Relaxed structures: TiSiO4

The crystal structure of TiSiO4 was changed from F-43m to I-4 or Cmcm. The composition was held, and the atoms and the lattice relaxed within each structure's symmetry.

TiSiO4 (Cmcm), unstable to distortion according to a learned potential, relaxed in PBEsol (VASP):
{"group": "Cmcm", "cell": {"a": 5.318, "b": 7.968, "c": 6.188}, "sites": [["O", "8f", 0, 0.2306, 0.5386], ["O", "8g", 0.247, 0.0269, 0.25], ["Si", "4c", 0, 0.3496, 0.75], ["Ti", "4a", 0, 0, 0]]}
